Relaxed structures: MoCo3

In MoCo3, every Co atom was replaced by Al, Ni or Cu. Each began in the structure of MoCo3, and the atoms and the lattice relaxed within its symmetry.

MoCo3 (P63/mmc), spin-polarized, relaxed in r2SCAN (VASP):
{"group": "P6_3/mmc", "cell": {"a": 5.049, "c": 4.116}, "sites": [["Co", "6h", 0.1629, 0.3258, 0.75], ["Mo", "2c", "1/3", "2/3", 0.25]]}

MoAl3 (P63/mmc), unstable to distortion according to a learned potential, relaxed in PBEsol (VASP):
{"group": "P6_3/mmc", "cell": {"a": 5.512, "c": 4.53}, "sites": [["Al", "6h", 0.1671, 0.3341, 0.75], ["Mo", "2c", "1/3", "2/3", 0.25]]}

MoCu3 (P63/mmc), held on the lattice of MoCo3, relaxed in r2SCAN (VASP):
{"group": "P6_3/mmc", "cell": {"a": 5.049, "c": 4.116}, "sites": [["Cu", "6h", 0.1626, 0.3253, 0.75], ["Mo", "2c", "1/3", "2/3", 0.25]]}

MoCu3 (P63/mmc), held on the lattice of MoCo3, relaxed in PBEsol (VASP):
{"group": "P6_3/mmc", "cell": {"a": 5.036, "c": 4.027}, "sites": [["Cu", "6h", 0.1624, 0.3247, 0.75], ["Mo", "2c", "1/3", "2/3", 0.25]]}
